Monoclinic Pd2Au3In2Sb3 from first principles

Pd2Au3In2Sb3 was derived from Pd2Au3In2Sn3 (P2/m; itself made from Au3In2 by substitution) by replacing Sn by Sb.

How was it computed?
Structure relaxed by PBEsol in the program VASP.

Computing times, on virtual CPUs of a shared server
Method | k-points | One run
PBEsol (VASP) | 6×10×3 | 4.1 min on 2 CPUs
One run is the wall time to compute the 10-atom cell from scratch, at fixed geometry with those k-points, plus any analysis of its bands, orbitals and charges, which differs between methods.

A machine-learned potential finds that this structure, once disturbed, distorts and gains at least 34 meV per atom. The density of states is a broadened average over interpolated bands, and can be 20% or more from the value at the Fermi level itself.

Where are the atoms?
The crystal is monoclinic, P2/m (No. 10), with a = 6.309 Å, b = 3.299 Å, c = 10.289 Å, β = 101.1°. Its sites are Pd 2m (0.641, 0, 0.3098); In 2n (0.074, 1/2, 0.7890); Sb 2n (0.401, 1/2, 0.1222), 1h (1/2, 1/2, 1/2); Au 2m (0.138, 0, 0.4109), 1a (0, 0, 0).

What does the calculation predict?
Formation energy (eV/atom): PBEsol gives −0.126
Volume per atom (Å³): PBEsol gives 21.02
Density of states at E_F (states/eV per atom): PBEsol gives 0.41

It has no band gap in PBEsol. The machine-learned potential PET-OMat-S has no result, as it relaxes the crystal to another structure.